Computed properties of Cs2Hg2S3 (C2/m)

Cs2Hg2S3 was derived from Cs2Hg2Te3 (C2/m) by replacing Te by S.

Method
HSE06: hybrid DFT (VASP), gave the structure
G0W0@r2SCAN: many-body GW (VASP), at the HSE06 geometry
r2SCAN: meta-GGA DFT (VASP), relaxed for itself

Computing times, on virtual CPUs of a shared Intel Xeon server
Method | k-points | One run
HSE06 (VASP) | 3×3×3 | 5 min on 4 CPUs
r2SCAN (VASP) | 6×6×6 | 4.3 min on 2 CPUs
r2SCAN+D3(BJ) (VASP) | 6×6×6 | 4.4 min on 2 CPUs
HLE17 (VASP) | 6×6×6 | 8.5 min on 2 CPUs
B1WC (VASP) | 4×4×4 | 3 min on 16 CPUs
G0W0@r2SCAN (VASP) | 3×3×3 | 12 min on 16 CPUs
evGW0@PBEsol (VASP) | 3×3×3 | 20 min on 16 CPUs
One run is the wall time to compute the 7-atom cell from scratch, at fixed geometry with those k-points, plus any analysis of its bands, orbitals and charges, which differs between methods. Semilocal runs correct the energies, forces and stresses of HSE06 (VASP) for a coarse k-mesh, and a single run's time leaves them out.

A machine-learned potential finds that this structure, once disturbed, distorts and gains at least 17 meV per atom. The G0W0@r2SCAN gap is rough, as its basis and k-mesh aren't fully converged. Spin-orbit coupling is left out of the properties listed below, though the crystal holds Hg. The formation energy's elemental references include the S8 molecule. The HSE06 k-mesh is coarse, which can put its gap about 0.1 eV off.

Structure
Monoclinic, C2/m (No. 12), with a = 14.593 Å, b = 4.312 Å, c = 8.924 Å, β = 125.4°
S 2a (0, 0, 0), 4i (0.1861, 0, 0.764)
Cs 4i (0.5517, 0, 0.331)
Hg 4i (0.2013, 0, 0.104)

Properties
Property | Method and value
Band gap (eV) | HSE06 gives 1.54, G0W0@r2SCAN gives 1.70, r2SCAN gives 0.91
Formation energy (eV/atom) | HSE06 gives −0.682, r2SCAN gives −0.754
Volume per atom (Å³) | HSE06 gives 32.68, r2SCAN gives 32.37
Harmonic-mean electron mass (m_e) | r2SCAN gives 0.281

In HSE06 the gap is direct; the valence edge is mainly S p; the conduction edge is mainly Hg s, S p and S s. The self-consistent evGW0@PBEsol in the program VASP gives a band gap of 1.57 eV. HLE17 in the program VASP disagrees on the harmonic-mean electron mass, giving 0.411 m_e.

Stability
At 0 K, the machine-learned potential PET-OMAD-S finds it unstable, with imaginary vibration at the zone centre (down to 33i cm⁻¹).